NiPd2Cu3P6 (R-3)

This crystal was built from NiCuSb2 (P-3m1) by replacing Sb by P, then replacing 66.7% of the Ni by Pd in an ordered pattern.

How was it computed?
r2SCAN: meta-GGA DFT, gave the structure
HSE06: hybrid DFT, relaxed for itself
PBEsol: plane-wave DFT, relaxed for itself

Computing times, on virtual CPUs of a shared AMD EPYC server
Method | k-points | One run
r2SCAN | 7×7×7 | 92 s on 1 CPU
PBEsol | 7×7×7 | 63 s on 1 CPU
r2SCAN (second run) | 7×7×7 | 53 s on 1 CPU
HSE06 | 7×7×7 | 50 s on 12 CPUs
PBEsol+DMFT (w2dynamics) | 6×6×6 | not given
One run is the wall time to compute the 12-atom cell from scratch, at fixed geometry with those k-points, plus any analysis of its bands, orbitals and charges, which differs between methods. DMFT's k-points and times are for primitive cells, which can have fewer atoms, and one run covers its bands and all the iterations of its loop.

The properties listed below are for a state with no moment on Ni. The formation energy's elemental references include orthorhombic P. HSE06 tends to make a metal's bands too wide and its moments too large, so a GGA is often nearer to measurement. The density of states is a broadened average over interpolated bands, and can be 20% or more from the value at the Fermi level itself.

Where are the atoms?
The crystal is trigonal (R-3). Its primitive cell in POSCAR format:
NiPd2Cu3P6
1.0
5.0544 -3.1499 -1.8186
5.0544 3.1499 -1.8186
5.0544 0 3.6372
Ni Pd Cu P
1 2 3 6
Direct
0 0 0
0.332 0.332 0.332
0.668 0.668 0.668
0.8361 0.8361 0.8361
0.1639 0.1639 0.1639
0.5 0.5 0.5
0.603 0.9204 0.2422
0.9204 0.2422 0.603
0.2422 0.603 0.9204
0.7578 0.397 0.0796
0.0796 0.7578 0.397
0.397 0.0796 0.7578

What does the calculation predict?
Formation energy (eV/atom): r2SCAN gives −0.109, HSE06 gives −0.108, PBEsol gives −0.164
Volume per atom (Å³): r2SCAN gives 14.48, HSE06 gives 14.58, PBEsol gives 14.13
Bulk modulus (GPa): PBEsol gives 140
Density of states within 0.4 eV of E_F (states/eV per atom): r2SCAN gives 0.37, HSE06 gives 0.27, PBEsol gives 0.40

It has no band gap in r2SCAN. It has none in HSE06 either. Dynamical mean-field theory (PBEsol+DMFT in w2dynamics; U = 8.5 eV and J = 0.93 eV on Ni d; U = 5.1 eV and J = 0.7 eV on Pd d; a static U of 2 eV on P p) describes the paramagnet at 600 K. Such results depend on U and J, and some true Mott insulators stay metals. The paramagnet is a Fermi liquid. It has a mass enhancement of 1.0 and no large unscreened d moment.

What is known of its stability?
At 0 K, r2SCAN finds no imaginary vibration at the zone centre. Its r2SCAN energy of mixing from NiCuP2 and PdCuP2 in the P-3m1 structure is +18 meV/atom.